Relaxed structures: Sc2ZnC

In Sc2ZnC, every Sc atom was replaced by Y, Lu or Hf. Each began in the structure of Sc2ZnC, and the atoms and the lattice relaxed within its symmetry.

Sc2ZnC (P63/mmc), relaxed in PBEsol (our DFT code):
{"group": "P6_3/mmc", "cell": {"a": 3.256, "c": 14.615}, "sites": [["C", "2a", 0, 0, 0], ["Sc", "4f", "1/3", "2/3", 0.5846], ["Zn", "2c", "1/3", "2/3", 0.25]]}

Sc2ZnC (P63/mmc), relaxed in BEEF-vdW (VASP):
{"group": "P6_3/mmc", "cell": {"a": 3.305, "c": 14.916}, "sites": [["C", "2a", 0, 0, 0], ["Sc", "4f", "1/3", "2/3", 0.5832], ["Zn", "2c", "1/3", "2/3", 0.25]]}

Sc2ZnC (P63/mmc), relaxed in HSE06 (our DFT code):
{"group": "P6_3/mmc", "cell": {"a": 3.288, "c": 15.041}, "sites": [["C", "2a", 0, 0, 0], ["Sc", "4f", "1/3", "2/3", 0.5822], ["Zn", "2c", "1/3", "2/3", 0.25]]}

Y2ZnC (P63/mmc), unstable to distortion according to a learned potential, relaxed in PBEsol (our DFT code):
{"group": "P6_3/mmc", "cell": {"a": 3.608, "c": 14.357}, "sites": [["C", "2a", 0, 0, 0], ["Y", "4f", "1/3", "2/3", 0.5924], ["Zn", "2c", "1/3", "2/3", 0.25]]}

Y2ZnC (P63/mmc), unstable to distortion according to a learned potential, relaxed in BEEF-vdW (VASP):
{"group": "P6_3/mmc", "cell": {"a": 3.644, "c": 14.828}, "sites": [["C", "2a", 0, 0, 0], ["Y", "4f", "1/3", "2/3", 0.5905], ["Zn", "2c", "1/3", "2/3", 0.25]]}

Y2ZnC (P63/mmc), unstable to distortion according to a learned potential, relaxed in HSE06 (our DFT code) (doubtful: it relaxed to a cell whose proportions differ from the given one's by over 8%):
{"group": "P6_3/mmc", "cell": {"a": 3.57, "c": 15.813}, "sites": [["C", "2a", 0, 0, 0], ["Y", "4f", "1/3", "2/3", 0.586], ["Zn", "2c", "1/3", "2/3", 0.25]]}

Lu2ZnC (P63/mmc), relaxed in PBEsol (our DFT code):
{"group": "P6_3/mmc", "cell": {"a": 3.453, "c": 14.399}, "sites": [["C", "2a", 0, 0, 0], ["Lu", "4f", "1/3", "2/3", 0.5905], ["Zn", "2c", "1/3", "2/3", 0.25]]}

Lu2ZnC (P63/mmc), relaxed in BEEF-vdW (VASP):
{"group": "P6_3/mmc", "cell": {"a": 3.494, "c": 15.16}, "sites": [["C", "2a", 0, 0, 0], ["Lu", "4f", "1/3", "2/3", 0.5873], ["Zn", "2c", "1/3", "2/3", 0.25]]}

Lu2ZnC (P63/mmc), relaxed in HSE06 (our DFT code) (doubtful: it relaxed to a cell whose proportions differ from the given one's by over 8%):
{"group": "P6_3/mmc", "cell": {"a": 3.471, "c": 15.555}, "sites": [["C", "2a", 0, 0, 0], ["Lu", "4f", "1/3", "2/3", 0.5851], ["Zn", "2c", "1/3", "2/3", 0.25]]}

Hf2ZnC (P63/mmc), relaxed in BEEF-vdW (VASP):
{"group": "P6_3/mmc", "cell": {"a": 3.265, "c": 14.367}, "sites": [["C", "2a", 0, 0, 0], ["Hf", "4f", "1/3", "2/3", 0.5878], ["Zn", "2c", "1/3", "2/3", 0.25]]}

Hf2ZnC (P63/mmc), relaxed in HSE06 (our DFT code):
{"group": "P6_3/mmc", "cell": {"a": 3.262, "c": 14.378}, "sites": [["C", "2a", 0, 0, 0], ["Hf", "4f", "1/3", "2/3", 0.5875], ["Zn", "2c", "1/3", "2/3", 0.25]]}

Lu2ZnC (P63/mmc), held on the lattice of Sc2ZnC, relaxed in r2SCAN (our DFT code):
{"group": "P6_3/mmc", "cell": {"a": 3.289, "c": 14.767}, "sites": [["C", "2a", 0, 0, 0], ["Lu", "4f", "1/3", "2/3", 0.5905], ["Zn", "2c", "1/3", "2/3", 0.25]]}

Lu2ZnC (P63/mmc), held on the lattice of Sc2ZnC, relaxed in PBEsol (our DFT code):
{"group": "P6_3/mmc", "cell": {"a": 3.256, "c": 14.615}, "sites": [["C", "2a", 0, 0, 0], ["Lu", "4f", "1/3", "2/3", 0.5913], ["Zn", "2c", "1/3", "2/3", 0.25]]}

Lu2ZnC (P63/mmc), held on the lattice of Sc2ZnC, relaxed in BEEF-vdW (VASP):
{"group": "P6_3/mmc", "cell": {"a": 3.305, "c": 14.916}, "sites": [["C", "2a", 0, 0, 0], ["Lu", "4f", "1/3", "2/3", 0.5902], ["Zn", "2c", "1/3", "2/3", 0.25]]}

Lu2ZnC (P63/mmc), held on the lattice of Sc2ZnC, relaxed in HSE06 (our DFT code):
{"group": "P6_3/mmc", "cell": {"a": 3.288, "c": 15.041}, "sites": [["C", "2a", 0, 0, 0], ["Lu", "4f", "1/3", "2/3", 0.5888], ["Zn", "2c", "1/3", "2/3", 0.25]]}
